Computed properties of Mn3Pt12Ga (P4/mmm)

The starting structure is a calculated one from the Alexandria database (agm005872875).

Method
Our DFT code relaxed the cell in PBEsol, with our DFT code's soft PAW datasets, plane waves to 420 eV, Gaussian smearing of 0.1 eV. That geometry also served for r2SCAN (VASP). A copy was also relaxed with the machine-learned potential MACE-MPA-0.

Computing times, on virtual CPUs of a shared AMD EPYC server
Method | k-points | One run
PBEsol (our DFT code) | 8×8×2 | 77 s on 2 CPUs
r2SCAN (VASP) | 8×8×2 | not given
rMS-RPBEl (VASP) | 8×8×2 | not given
HSE06 (our DFT code) | 8×8×2 | 96 s on 16 CPUs
HSE03 (our DFT code) | 8×8×2 | 97 s on 16 CPUs
MACE-MPA-0 | n/a | under 1 s on 1 CPU
PBEsol+DMFT (w2dynamics) | 10×10×2 | not given
One run is the wall time to compute the 16-atom cell from scratch, at fixed geometry with those k-points, plus any analysis of its bands, orbitals and charges, which differs between methods. DMFT's k-points and times are for primitive cells, which can have fewer atoms, and one run covers its bands and all the iterations of its loop.

The formation energy's elemental references include antiferromagnetic fcc Mn. The density of states is a broadened average over interpolated bands, and can be 20% or more from the value at the Fermi level itself. Bulk Mn3Pt12Ga was computed with parallel spins. At its relaxed geometry under PBEsol, the lower of two antiparallel starts ends about 35 meV per magnetic atom higher, and no other order was tried.

Properties
Formation energy (eV/atom): PBEsol gives −0.350, MACE-MPA-0 gives −0.393
Bulk modulus (GPa): PBEsol gives 250, MACE-MPA-0 gives 228
Density of states within 0.4 eV of E_F (states/eV per atom): PBEsol gives 0.76, r2SCAN gives 0.63
Shear modulus (GPa): PBEsol gives 95, MACE-MPA-0 gives 81

Stability
At 0 K, PBEsol finds no imaginary vibration at the zone centre.

Structure
The crystal is tetragonal (P4/mmm). Its primitive cell in extended XYZ format, in Å:
16
Lattice="3.8785 0 0 0 3.8785 0 0 0 15.4877" pbc="T T T"
Mn 0 0 0
Mn 0 0 3.871
Mn 0 0 11.616
Ga 0 0 7.744
Pt 1.939 1.939 0
Pt 1.939 1.939 7.744
Pt 1.939 1.939 3.863
Pt 1.939 1.939 11.624
Pt 0 1.939 1.931
Pt 0 1.939 13.556
Pt 1.939 0 1.931
Pt 1.939 0 13.556
Pt 0 1.939 5.788
Pt 0 1.939 9.699
Pt 1.939 0 5.788
Pt 1.939 0 9.699